Relaxed structures: TlCl

A uniaxial stress strained TlCl along [001]. Positive strain is tensile. The atoms and the rest of the lattice relaxed, so that the only stress is the imposed one.

TlCl (Fm-3m), +0.75% uniaxial strain along [001], relaxed in PBE (Quantum ESPRESSO):
{"group": "I4/mmm", "cell": {"a": 4.605, "c": 6.57}, "sites": [["Cl", "2b", 0, 0, 0.5], ["Tl", "2a", 0, 0, 0]]}

TlCl (Fm-3m), +1.5% uniaxial strain along [001], relaxed in PBE (Quantum ESPRESSO):
{"group": "I4/mmm", "cell": {"a": 4.598, "c": 6.619}, "sites": [["Cl", "2b", 0, 0, 0.5], ["Tl", "2a", 0, 0, 0]]}

TlCl (Fm-3m), +2.25% uniaxial strain along [001], relaxed in PBE (Quantum ESPRESSO):
{"group": "I4/mmm", "cell": {"a": 4.592, "c": 6.668}, "sites": [["Cl", "2b", 0, 0, 0.5], ["Tl", "2a", 0, 0, 0]]}

TlCl (Fm-3m), +2.25% uniaxial strain along [001], other dimensions held, relaxed in PBE (Quantum ESPRESSO):
{"group": "I4/mmm", "cell": {"a": 4.611, "c": 6.668}, "sites": [["Cl", "2b", 0, 0, 0.5], ["Tl", "2a", 0, 0, 0]]}
